Relaxed structures: Ba2AgZn3

In Ba2AgZn3, one Ag atom in 4 was replaced by Li, Cd or Au. All runs used one cell of 24 atoms, in which the atoms and the lattice relaxed.

Ba2AgZn3 (Fmmm), relaxed in r2SCAN:
{"group": "Fmmm", "cell": {"a": 9.028, "b": 9.357, "c": 16.209}, "sites": [["Ag", "8i", 0, 0, 0.1678], ["Ba", "8f", 0.25, 0.25, 0.25], ["Ba", "8g", 0.2422, 0, 0], ["Zn", "8i", 0, 0, 0.3366], ["Zn", "16m", 0, 0.2445, 0.4178]]}

Ba2AgZn3 (Fmmm), relaxed in PBEsol:
{"group": "Fmmm", "cell": {"a": 8.752, "b": 9.253, "c": 16.018}, "sites": [["Ag", "8i", 0, 0, 0.1673], ["Ba", "8f", 0.25, 0.25, 0.25], ["Ba", "8g", 0.2447, 0, 0], ["Zn", "8i", 0, 0, 0.3356], ["Zn", "16m", 0, 0.2465, 0.4175]]}

Li substituting for Ag in Ba2AgZn3 (Fmmm), 1 in 4, relaxed in r2SCAN:
24
Lattice="9.0172 0 0 0 4.7034 -8.1479 0 4.7034 8.1479" pbc="T T T"
Zn 4.509 4.703 -5.496
Ag 0 4.703 -5.409
Ba 2.237 2.385 -4.053
Ba 6.78 2.385 -4.053
Ba 2.237 7.022 -4.053
Ba 6.78 7.022 -4.053
Zn 0 4.703 -2.661
Ag 4.509 4.703 -2.74
Zn 4.509 2.29 -1.339
Zn 0 2.409 -1.341
Zn 0 6.998 -1.341
Zn 4.509 7.117 -1.339
Ba 2.157 0 0.001
Ba 6.861 0 0.001
Ba 2.313 4.703 -0.04
Ba 6.705 4.703 -0.04
Zn 4.509 2.256 1.308
Zn 0 2.413 1.347
Zn 0 6.994 1.347
Zn 4.509 7.151 1.308
Zn 0 4.703 2.666
Li 4.509 4.703 2.736
Ag 0 4.703 5.411
Zn 4.509 4.703 5.536

Li substituting for Ag in Ba2AgZn3 (Fmmm), 1 in 4, relaxed in PBEsol:
24
Lattice="8.7185 0 0 0 4.653 -8.057 0 4.653 8.057" pbc="T T T"
Ag 0 4.653 -5.357
Zn 4.359 4.653 -5.412
Ba 2.16 2.358 -4.009
Ba 6.558 2.358 -4.009
Ba 2.16 6.948 -4.009
Ba 6.558 6.948 -4.009
Ag 4.359 4.653 -2.699
Zn 0 4.653 -2.649
Zn 4.359 2.291 -1.33
Zn 0 2.363 -1.332
Zn 0 6.943 -1.332
Zn 4.359 7.015 -1.33
Ba 2.104 0 0.001
Ba 6.614 0 0.001
Ba 2.208 4.653 -0.036
Ba 6.51 4.653 -0.036
Zn 4.359 2.254 1.302
Zn 0 2.367 1.336
Zn 0 6.939 1.336
Zn 4.359 7.053 1.302
Zn 0 4.653 2.652
Li 4.359 4.653 2.694
Ag 0 4.653 5.356
Zn 4.359 4.653 5.455

Cd substituting for Ag in Ba2AgZn3 (Fmmm), 1 in 4, relaxed in r2SCAN:
24
Lattice="9.0084 0 0 0 4.7031 -8.1472 0 4.7031 8.1472" pbc="T T T"
Zn 4.504 4.703 -5.502
Ag 0 4.703 -5.421
Ba 2.233 2.384 -4.052
Ba 6.775 2.384 -4.052
Ba 2.233 7.023 -4.052
Ba 6.775 7.023 -4.052
Zn 0 4.703 -2.662
Ag 4.504 4.703 -2.738
Zn 4.504 2.284 -1.333
Zn 0 2.4 -1.337
Zn 0 7.006 -1.337
Zn 4.504 7.122 -1.333
Ba 2.18 0 -0.001
Ba 6.829 0 -0.001
Ba 2.308 4.703 -0.041
Ba 6.7 4.703 -0.041
Zn 4.504 2.271 1.323
Zn 0 2.405 1.341
Zn 0 7.001 1.341
Zn 4.504 7.135 1.323
Zn 0 4.703 2.666
Cd 4.504 4.703 2.736
Ag 0 4.703 5.415
Zn 4.504 4.703 5.52

Cd substituting for Ag in Ba2AgZn3 (Fmmm), 1 in 4, relaxed in PBEsol:
24
Lattice="8.7257 0 0 0 4.65 -8.0606 0 4.65 8.0606" pbc="T T T"
Ag 0 4.65 -5.368
Zn 4.363 4.65 -5.42
Ba 2.163 2.358 -4.009
Ba 6.563 2.358 -4.009
Ba 2.163 6.943 -4.009
Ba 6.563 6.943 -4.009
Zn 0 4.65 -2.651
Ag 4.363 4.65 -2.699
Zn 4.363 2.285 -1.327
Zn 0 2.353 -1.329
Zn 0 6.947 -1.329
Zn 4.363 7.015 -1.327
Ba 2.13 0 -0.001
Ba 6.596 0 -0.001
Ba 2.21 4.65 -0.04
Ba 6.516 4.65 -0.04
Zn 4.363 2.258 1.308
Zn 0 2.359 1.332
Zn 0 6.941 1.332
Zn 4.363 7.042 1.308
Zn 0 4.65 2.655
Cd 4.363 4.65 2.697
Ag 0 4.65 5.363
Zn 4.363 4.65 5.451

Au substituting for Ag in Ba2AgZn3 (Fmmm), 1 in 4, relaxed in r2SCAN:
24
Lattice="9.0262 0 0 0 4.6653 -8.0842 0 4.6653 8.0842" pbc="T T T"
Ag 0 4.665 -5.374
Zn 4.513 4.665 -5.438
Ag 4.513 4.665 -2.71
Zn 0 4.665 -2.645
Zn 4.513 2.283 -1.33
Zn 0 2.382 -1.33
Zn 0 6.949 -1.33
Zn 4.513 7.048 -1.33
Ba 2.201 0 0
Ba 6.826 0 0
Ba 2.334 4.665 0.019
Ba 6.692 4.665 0.019
Zn 4.513 2.303 1.345
Zn 0 2.379 1.327
Zn 0 6.951 1.327
Zn 4.513 7.027 1.345
Zn 0 4.665 2.642
Au 4.513 4.665 2.712
Ba 2.267 2.349 4.033
Ba 6.759 2.349 4.033
Ba 2.267 6.981 4.033
Ba 6.759 6.981 4.033
Ag 0 4.665 5.373
Zn 4.513 4.665 5.414

Au substituting for Ag in Ba2AgZn3 (Fmmm), 1 in 4, relaxed in PBEsol:
24
Lattice="8.7508 0 0 0 4.616 -7.992 0 4.616 7.992" pbc="T T T"
Zn 4.375 4.616 -5.365
Ag 0 4.616 -5.319
Ag 4.375 4.616 -2.673
Zn 0 4.616 -2.629
Zn 0 2.339 -1.318
Zn 4.375 2.274 -1.317
Zn 0 6.893 -1.318
Zn 4.375 6.958 -1.317
Ba 2.152 0 -0.001
Ba 6.598 0 -0.001
Ba 2.242 4.616 0.018
Ba 6.508 4.616 0.018
Zn 0 2.338 1.317
Zn 4.375 2.291 1.329
Zn 0 6.894 1.317
Zn 4.375 6.941 1.329
Zn 0 4.616 2.626
Au 4.375 4.616 2.674
Ba 2.199 2.324 3.987
Ba 6.552 2.324 3.987
Ba 2.199 6.908 3.987
Ba 6.552 6.908 3.987
Ag 0 4.616 5.319
Zn 4.375 4.616 5.345
